Orthorhombic SrHfCu8Ge2 from first principles

The starting structure is that of YNi4Si (Cmmm), with Ni replaced by Cu and Y replaced by equal parts of Sr and Hf and Si replaced by Ge in one ordered arrangement.

Structure relaxed by PBEsol in the program VASP. Relaxed separately: the machine-learned potential PET-OMAD-S.

Computing times, on virtual CPUs of a shared server
Method | k-points | One run
PBEsol (VASP) | 7×7×4 | 3.4 min on 8 CPUs
PET-OMAD-S | n/a | under 1 s on 1 CPU
One run is the wall time to compute the 12-atom cell from scratch, at fixed geometry with those k-points, plus any analysis of its bands, orbitals and charges, which differs between methods.

The density of states is a broadened average over interpolated bands, and can be 20% or more from the value at the Fermi level itself. The k-mesh alone can make changes of about 3% in the density of states, so its trend here is hardly resolved.

data_SrHfCu8Ge2
_symmetry_space_group_name_H-M 'Cmmm'
_symmetry_Int_Tables_number 65
_cell_length_a 4.939
_cell_length_b 8.656
_cell_length_c 8.195
_cell_angle_alpha 90
_cell_angle_beta 90
_cell_angle_gamma 90
loop_
_atom_site_label
_atom_site_fract_x
_atom_site_fract_y
_atom_site_fract_z
Cu1 0 0.3306 0
Cu2 0.25 0.25 0.2542
Cu3 0 0.3267 0.5
Ge1 0 0.5 0.2574
Sr1 0 0 0
Hf1 0 0 0.5

At 0 K, PET-OMAD-S finds no imaginary vibration in a supercell of 48 atoms.

Formation energy (eV/atom): PBEsol gives −0.127, PET-OMAD-S gives −0.143
Volume per atom (Å³): PBEsol gives 14.60, PET-OMAD-S gives 14.50
Bulk modulus (GPa): PET-OMAD-S gives 117
Density of states within 0.4 eV of E_F (states/eV per atom): PBEsol gives 0.41

It has no band gap in PBEsol.